Relaxed structures: Ga4P3Sb

One point defect at a time was put into Ga4P3Sb: P vacancy (site 1 of 2); Ga-on-P antisite (site 2 of 2); Sb vacancy. The perfect cell has 32 atoms. Its lattice was held, and the atoms relaxed.

A neutral P vacancy (site 1 of 2) in Ga4P3Sb (I-42m), 32-atom cell, spin-polarized, relaxed in r2SCAN:
31
Lattice="5.6216 -5.6216 0 5.6216 5.6216 0 -5.6216 0 11.2119" pbc="T T T"
Sb 2.943 -2.742 0.138
P 5.563 -0.126 0.126
Ga 1.7 0.897 1.19
Ga 6.923 1.312 1.389
Ga 4.31 4.322 1.527
Ga 4.643 -1.663 2.007
P 8.413 0.066 2.764
P 5.621 2.798 2.803
P 2.917 -0.112 2.881
Ga 4.073 -3.885 3.916
Ga 6.956 -1.408 3.931
Ga 1.436 -1.478 4.178
Ga 4.074 1.56 4.16
Sb -0.09 0.152 5.478
P 2.673 2.894 5.498
P 2.787 -2.779 5.616
Sb 5.581 0.025 5.62
Ga -1.573 -1.427 6.963
Ga 1.483 1.515 7.033
Ga 1.491 -4.095 7.083
Ga 4.103 -1.5 7.119
P -0.048 -2.757 8.348
P -2.829 0.013 8.406
P 2.785 0.025 8.421
P 0.006 2.77 8.448
Ga 1.231 -1.273 9.735
Ga 4.295 1.373 9.734
Ga -1.288 1.226 9.799
Ga 1.37 4.254 9.754
Sb 2.808 -2.771 11.196
P -0.019 5.575 11.175

A neutral P vacancy (site 1 of 2) in Ga4P3Sb (I-42m), 32-atom cell, spin-polarized, relaxed in PBEsol:
31
Lattice="5.606 -5.606 0 5.606 5.606 0 -5.606 0 11.1755" pbc="T T T"
P 5.536 -0.142 0.144
Sb 2.951 -2.71 0.158
Ga 1.706 0.882 1.183
Ga 6.908 1.308 1.378
Ga 4.299 4.315 1.531
Ga 4.671 -1.671 2.039
P 8.39 0.072 2.762
P 5.61 2.785 2.793
P 2.929 -0.128 2.873
Ga 4.081 -3.845 3.875
Ga 6.91 -1.415 3.892
Ga 4.056 1.56 4.146
Ga 1.435 -1.475 4.166
Sb -0.1 0.16 5.448
P 2.644 2.891 5.467
P 2.791 -2.774 5.595
Sb 5.562 0.023 5.602
Ga -1.58 -1.424 6.927
Ga 1.477 1.507 7.008
Ga 1.493 -4.083 7.058
Ga 4.091 -1.5 7.107
P -0.055 -2.747 8.306
P -2.824 0.01 8.379
P 2.774 0.028 8.398
P 0.006 2.753 8.429
Ga 1.214 -1.265 9.698
Ga 4.278 1.379 9.704
Ga 1.362 4.243 9.727
Ga -1.288 1.21 9.777
P 5.579 -0.044 11.136
Sb 2.798 -2.756 11.157

A neutral Ga-on-P antisite (site 2 of 2) in Ga4P3Sb (I-42m), 32-atom cell, relaxed in r2SCAN:
{"group": "I-4m2", "cell": {"a": 7.95, "c": 22.424}, "sites": [["Ga", "2b", 0, 0, 0.5], ["Ga", "8i", 0, 0.2304, 0.4286], ["Ga", "8i", 0, 0.2327, 0.9349], ["Ga", "8i", 0, 0.2629, 0.1868], ["Ga", "8i", 0, 0.2711, 0.6837], ["P", "2a", 0, 0, 0], ["P", "2c", 0, 0.5, 0.25], ["P", "2d", 0, 0.5, 0.75], ["P", "16j", 0.2457, 0.2465, 0.8733], ["Sb", "4e", 0, 0, 0.2537], ["Sb", "4f", 0, 0.5, 0.0018]]}

A neutral Ga-on-P antisite (site 2 of 2) in Ga4P3Sb (I-42m), 32-atom cell, relaxed in PBEsol:
{"group": "I-4m2", "cell": {"a": 7.928, "c": 22.351}, "sites": [["Ga", "2b", 0, 0, 0.5], ["Ga", "8i", 0, 0.2298, 0.4283], ["Ga", "8i", 0, 0.2326, 0.935], ["Ga", "8i", 0, 0.2627, 0.1869], ["Ga", "8i", 0, 0.2719, 0.6834], ["P", "2a", 0, 0, 0], ["P", "2c", 0, 0.5, 0.25], ["P", "2d", 0, 0.5, 0.75], ["P", "16j", 0.2453, 0.2462, 0.8733], ["Sb", "4e", 0, 0, 0.2542], ["Sb", "4f", 0, 0.5, 0.0021]]}

A neutral Sb vacancy in Ga4P3Sb (I-42m), 32-atom cell, spin-polarized, relaxed in r2SCAN:
{"group": "I-4m2", "cell": {"a": 7.95, "c": 22.424}, "sites": [["Ga", "8i", 0, 0.2301, 0.1849], ["Ga", "8i", 0, 0.2375, 0.6817], ["Ga", "8i", 0, 0.2529, 0.9412], ["Ga", "8i", 0, 0.2679, 0.4336], ["P", "4e", 0, 0, 0.2527], ["P", "4f", 0, 0.5, 0.0015], ["P", "16j", 0.2451, 0.2453, 0.8773], ["Sb", "2b", 0, 0, 0.5], ["Sb", "2c", 0, 0.5, 0.25], ["Sb", "2d", 0, 0.5, 0.75]]}

A neutral Sb vacancy in Ga4P3Sb (I-42m), 32-atom cell, spin-polarized, relaxed in PBEsol:
{"group": "I-4m2", "cell": {"a": 7.928, "c": 22.351}, "sites": [["Ga", "8i", 0, 0.2293, 0.185], ["Ga", "8i", 0, 0.238, 0.6811], ["Ga", "8i", 0, 0.2501, 0.9421], ["Ga", "8i", 0, 0.2684, 0.4334], ["P", "4e", 0, 0, 0.2533], ["P", "4f", 0, 0.5, 0.0015], ["P", "16j", 0.2443, 0.2448, 0.8775], ["Sb", "2b", 0, 0, 0.5], ["Sb", "2c", 0, 0.5, 0.25], ["Sb", "2d", 0, 0.5, 0.75]]}
